Relaxed structures: V4CP2N

One point defect at a time was put into V4CP2N: N vacancy; N-on-P antisite. The perfect cell has 32 atoms. Its lattice was held, and the atoms relaxed.

V4CP2N (P-3m1), relaxed in r2SCAN+rVV10:
{"group": "P-3m1", "cell": {"a": 3.053, "c": 10.807}, "sites": [["C", "1a", 0, 0, 0], ["N", "1b", 0, 0, 0.5], ["P", "2d", "1/3", "2/3", 0.7487], ["V", "2d", "1/3", "2/3", 0.0984], ["V", "2d", "1/3", "2/3", 0.4055]]}

A neutral N vacancy in V4CP2N (P-3m1), 32-atom cell, relaxed in r2SCAN:
{"group": "P-3m1", "cell": {"a": 6.119, "c": 10.82}, "sites": [["C", "1a", 0, 0, 0], ["C", "3e", 0, 0.5, 0], ["N", "3f", 0, 0.5, 0.5], ["P", "2d", "1/3", "2/3", 0.7459], ["P", "6i", 0.1646, 0.3292, 0.2524], ["V", "2d", "1/3", "2/3", 0.099], ["V", "2d", "1/3", "2/3", 0.4036], ["V", "6i", 0.167, 0.334, 0.9011], ["V", "6i", 0.1711, 0.3421, 0.5989]]}

A neutral N vacancy in V4CP2N (P-3m1), 32-atom cell, relaxed in PBEsol:
{"group": "P-3m1", "cell": {"a": 6.036, "c": 10.875}, "sites": [["C", "1a", 0, 0, 0], ["C", "3e", 0, 0.5, 0], ["N", "3f", 0, 0.5, 0.5], ["P", "2d", "1/3", "2/3", 0.7462], ["P", "6i", 0.1647, 0.3293, 0.252], ["V", "2d", "1/3", "2/3", 0.0988], ["V", "2d", "1/3", "2/3", 0.4048], ["V", "6i", 0.167, 0.334, 0.9016], ["V", "6i", 0.1708, 0.3416, 0.5984]]}

A neutral N vacancy in V4CP2N (P-3m1), 32-atom cell, relaxed in r2SCAN+rVV10:
{"group": "P-3m1", "cell": {"a": 6.105, "c": 10.807}, "sites": [["C", "1a", 0, 0, 0], ["C", "3e", 0, 0.5, 0], ["N", "3f", 0, 0.5, 0.5], ["P", "2d", "1/3", "2/3", 0.7457], ["P", "6i", 0.1645, 0.3291, 0.2523], ["V", "2d", "1/3", "2/3", 0.0994], ["V", "2d", "1/3", "2/3", 0.4036], ["V", "6i", 0.1671, 0.3342, 0.9011], ["V", "6i", 0.1703, 0.3406, 0.5985]]}

A neutral N-on-P antisite in V4CP2N (P-3m1), 32-atom cell, relaxed in r2SCAN:
{"group": "P3m1", "cell": {"a": 6.119, "c": 10.82}, "sites": [["C", "1c", "2/3", "1/3", 0.9947], ["C", "3d", 0.1654, 0.3308, 0.9972], ["N", "1a", 0, 0, 0.7169], ["N", "1c", "2/3", "1/3", 0.5104], ["N", "3d", 0.168, 0.336, 0.4996], ["P", "1b", "1/3", "2/3", 0.2487], ["P", "3d", 0.0001, 0.5, 0.7494], ["P", "3d", 0.3362, 0.1681, 0.2521], ["V", "1a", 0, 0, 0.0946], ["V", "1a", 0, 0, 0.4055], ["V", "1b", "1/3", "2/3", 0.597], ["V", "1b", "1/3", "2/3", 0.899], ["V", "3d", 0.0007, 0.5003, 0.0972], ["V", "3d", 0.3, 0.15, 0.6048], ["V", "3d", 0.3364, 0.1682, 0.8992], ["V", "3d", 0.5059, 0.0118, 0.4115]]}

A neutral N-on-P antisite in V4CP2N (P-3m1), 32-atom cell, relaxed in PBEsol:
{"group": "P3m1", "cell": {"a": 6.036, "c": 10.875}, "sites": [["C", "1a", 0, 0, 0.9918], ["C", "3d", 0.0022, 0.5011, 0.9971], ["N", "1a", 0, 0, 0.5137], ["N", "1b", "1/3", "2/3", 0.7246], ["N", "3d", 0.5003, 0.0007, 0.4998], ["P", "1c", "2/3", "1/3", 0.2494], ["P", "3d", 0.1643, 0.3286, 0.2517], ["P", "3d", 0.3346, 0.1673, 0.7491], ["V", "1b", "1/3", "2/3", 0.095], ["V", "1b", "1/3", "2/3", 0.4064], ["V", "1c", "2/3", "1/3", 0.5962], ["V", "1c", "2/3", "1/3", 0.8992], ["V", "3d", 0.1689, 0.3378, 0.8967], ["V", "3d", 0.1824, 0.3648, 0.6059], ["V", "3d", 0.3221, 0.161, 0.4131], ["V", "3d", 0.332, 0.166, 0.0945]]}

A neutral N-on-P antisite in V4CP2N (P-3m1), 32-atom cell, relaxed in r2SCAN+rVV10:
{"group": "P3m1", "cell": {"a": 6.105, "c": 10.807}, "sites": [["C", "1a", 0, 0, 0.9939], ["C", "3d", 0.0024, 0.5012, 0.9972], ["N", "1a", 0, 0, 0.511], ["N", "1b", "1/3", "2/3", 0.7198], ["N", "3d", 0.5012, 0.0024, 0.4996], ["P", "1c", "2/3", "1/3", 0.2489], ["P", "3d", 0.1651, 0.3302, 0.252], ["P", "3d", 0.3337, 0.1669, 0.7492], ["V", "1b", "1/3", "2/3", 0.0949], ["V", "1b", "1/3", "2/3", 0.4057], ["V", "1c", "2/3", "1/3", 0.5971], ["V", "1c", "2/3", "1/3", 0.8988], ["V", "3d", 0.1662, 0.3324, 0.8984], ["V", "3d", 0.1834, 0.3668, 0.6053], ["V", "3d", 0.3217, 0.1609, 0.4115], ["V", "3d", 0.3335, 0.1667, 0.0968]]}
